Relaxed structures: InSb

A uniaxial stress strained InSb along [100]. Positive strain is tensile. The atoms and the rest of the lattice relaxed, so that the only stress is the imposed one.

InSb (Pmmn), unstable to distortion according to a learned potential, relaxed in PBE (VASP):
{"group": "Pmmn", "origin": 2, "cell": {"a": 5.627, "b": 6.134, "c": 3.267}, "sites": [["In", "2a", 0.25, 0.25, 0.7535], ["Sb", "2b", 0.25, 0.75, 0.7494]]}

InSb (Pmmn), -0.75% uniaxial strain along [100], relaxed in PBE (VASP):
{"group": "Pmmn", "origin": 2, "cell": {"a": 5.582, "b": 6.14, "c": 3.29}, "sites": [["In", "2a", 0.25, 0.25, 0.7521], ["Sb", "2b", 0.25, 0.75, 0.7495]]}

InSb (Pmmn), -1.5% uniaxial strain along [100], relaxed in PBE (VASP):
{"group": "Pmmn", "origin": 2, "cell": {"a": 5.54, "b": 6.141, "c": 3.311}, "sites": [["In", "2a", 0.25, 0.25, 0.7511], ["Sb", "2b", 0.25, 0.75, 0.7497]]}

InSb (Pmmn), -2.25% uniaxial strain along [100], relaxed in PBE (VASP):
{"group": "Pmmn", "origin": 2, "cell": {"a": 5.498, "b": 6.142, "c": 3.331}, "sites": [["In", "2a", 0.25, 0.25, 0.7504], ["Sb", "2b", 0.25, 0.75, 0.7498]]}

InSb (Pmmn), -2.25% uniaxial strain along [100], other dimensions held, relaxed in PBE (VASP):
{"group": "Pmmn", "origin": 2, "cell": {"a": 5.498, "b": 6.134, "c": 3.268}, "sites": [["In", "2a", 0.25, 0.25, 0.7522], ["Sb", "2b", 0.25, 0.75, 0.7493]]}
